Crystal record: C5H4P2O3Se2 (P-1)

C5H4P2O3Se2 was built from C5H4N2O3S2 (P-1) by replacing S by Se, then replacing N by P.

Method
HSE06+D3: hybrid DFT (VASP), gave the structure
G0W0@r2SCAN: many-body GW (VASP), at the HSE06+D3 geometry

Computing times, on virtual CPUs of a shared AMD EPYC server
Method | k-points | One run
HSE06+D3 (VASP) | 3×2×2 | not given
r2SCAN+D3(BJ) (our DFT code) | 4×3×2 | 1.9 min on 1 CPU
r2SCAN+D4 (our DFT code) | 4×3×2 | 34 s on 2 CPUs
TASK (VASP) | 4×3×2 | not given
DD-r2SCANH (our DFT code) | 2×2×1 | 83 s on 2 CPUs
G0W0@r2SCAN (VASP) | 2×2×2 | not given
One run is the wall time to compute the 32-atom cell from scratch, at fixed geometry with those k-points, plus any analysis of its bands, orbitals and charges, which differs between methods. One run of DD-r2SCANH (our DFT code) leaves out the run for its permittivity. Semilocal runs correct the energies, forces and stresses of HSE06+D3 (VASP) for a coarse k-mesh, and a single run's time leaves them out.

An atom moved by 1.2 Å as the cell relaxed, so its bonds may not be those that it was built with. The G0W0@r2SCAN gap is rough, as its basis and k-mesh aren't fully converged. HSE06+D3 (VASP): In tests on layered crystals, this functional mostly had a layer's own lattice within 1%, but put the layers 2 to 3% too far apart. The HSE06+D3 k-mesh is coarse, which can put its gap about 0.05 eV off.

Structure
Triclinic, P-1 (No. 2), with a = 6.454 Å, b = 8.060 Å, c = 10.152 Å, α = 101.5°, β = 90.8°, γ = 105.7°
H 2i (0.080, 0.165, 0.4645), 2i (0.208, 0.438, 0.4879), 2i (0.385, 0.020, 0.3001), 2i (0.332, 0.033, 0.7769)
C 2i (0.071, 0.315, 0.6886), 2i (0.020, 0.476, 0.7640), 2i (0.876, 0.351, 0.2257), 2i (0.666, 0.282, 0.2811), 2i (0.231, 0.350, 0.0721)
P 2i (0.244, 0.302, 0.5456), 2i (0.608, 0.071, 0.3374)
O 2i (0.012, 0.823, 0.2767), 2i (0.540, 0.372, 0.3016), 2i (0.641, 0.694, 0.0017)
Se 2i (0.233, 0.588, 0.1462), 2i (0.995, 0.181, 0.1267)

Properties
Method | Band gap (eV) | Volume per atom (Å³) | Harmonic-mean hole mass (m_e)
HSE06+D3 | 2.63 | 15.53 | 2.15
G0W0@r2SCAN | 3.73 | n/a | n/a

In HSE06+D3 the gap is nearly direct; the conduction edge is mainly C p and O p. Local-orbital LDA in the program CP2K disagrees on the band gap, giving 1.61 eV. OptB88-vdW in the program VASP disagrees on the band gap, giving 1.64 eV. The machine-learned potential MACE-MPA-0+D3(BJ) has no result, as it relaxes the crystal to another structure.

Stability
At 0 K, rVV10 in our DFT code finds no imaginary vibration at the zone centre.